Relaxed structures: Cu4InGa3O8

In Cu4InGa3O8, every In atom was replaced by Al or Sc. Each began in the structure of Cu4InGa3O8, and the atoms and the lattice relaxed within its symmetry.

Cu4InGa3O8 (P-3m1), relaxed in PBE (Quantum ESPRESSO):
{"group": "P-3m1", "cell": {"a": 3.094, "c": 23.237}, "sites": [["Cu", "2d", "1/3", "2/3", 0.1313], ["Cu", "2d", "1/3", "2/3", 0.6229], ["Ga", "1b", 0, 0, 0.5], ["Ga", "2c", 0, 0, 0.2541], ["In", "1a", 0, 0, 0], ["O", "2d", "1/3", "2/3", 0.0512], ["O", "2d", "1/3", "2/3", 0.2115], ["O", "2d", "1/3", "2/3", 0.5426], ["O", "2d", "1/3", "2/3", 0.7032]]}
